ScHfZnCd (P4mm)

This crystal was built from ScHfZnIn (P4mm) by replacing In by Cd.

Method
r2SCAN: meta-GGA DFT (our DFT code), gave the structure
PBEsol: plane-wave DFT (our DFT code), relaxed for itself

Computing times, on virtual CPUs of a shared AMD EPYC server
Method | k-points | One run
r2SCAN (our DFT code) | 12×12×5 | 60 s on 1 CPU
PBEsol (our DFT code) | 12×12×5 | 34 s on 1 CPU
r2SCAN+rVV10 (VASP) | 12×12×5 | not given
MS0 (VASP) | 12×12×5 | not given
HSE06 (our DFT code) | 10×10×4 | 59 s on 4 CPUs
HISS (our DFT code) | 10×10×4 | 49 s on 4 CPUs
One run is the wall time to compute the 4-atom cell from scratch, at fixed geometry with those k-points, plus any analysis of its bands, orbitals and charges, which differs between methods.

The plasma energy is the unscreened one, from the bands' slopes on the Fermi surface, which was sampled on a fine grid of its own, and not on the k-mesh. It is not the plasmon's energy, which is shifted by transitions between bands. Among metals that have been measured, Drude fits to optical data mostly come within 10% of such values for simple and noble metals. They are up to about 40% lower for transition metals and their compounds, and lower still for strongly correlated ones. The mean over directions is a root mean square. Spin-orbit coupling can matter with Hf: in tests on metals with 5d elements, it lowered the plasma energy by 5% typically and 17% at most. The resistivity is only the part that phonons cause in a perfect, ordered crystal, by the Boltzmann equation with harmonic phonons and no thermal expansion. In tests, half of 74 compounds measured 1.1 to 2 times r2SCAN's value, or 1.2 to 2.1 times PBEsol's, in part from their defects. A quarter measured more, carbides often several times as much, and a few about a third less than was computed. Spin-orbit coupling is left out, and can matter with Hf: in tests with Ta, W, Re, Ir and Pt, leaving it out put the resistivity 4 to 36% low. The mean over directions is the inverse of the mean conductivity, and is near a polycrystal's value.

Structure
The crystal is tetragonal (P4mm). Its primitive cell in extended XYZ format, in Å:
4
Lattice="3.2853 0 0 0 3.2853 0 0 0 7.2664" pbc="T T T"
Sc 0 0 7.26
Zn 1.643 1.643 1.673
Cd 1.643 1.643 5.319
Hf 0 0 3.331

Properties
Formation energy (eV/atom): r2SCAN gives −0.227, PBEsol gives −0.220
Volume per atom (Å³): r2SCAN gives 19.61, PBEsol gives 19.09
Resistivity from phonons at 300 K (mean over directions), in μΩ cm: r2SCAN gives 46.5, PBEsol gives 48.1
Drude plasma energy (mean over directions), in eV: r2SCAN gives 3.19, PBEsol gives 3.09

It has no band gap in r2SCAN, and the states at the Fermi level are mainly Hf d and Sc d. It has none in HSE06 or HISS either.

Stability
At 0 K, r2SCAN finds no imaginary vibration in a supercell of 128 atoms.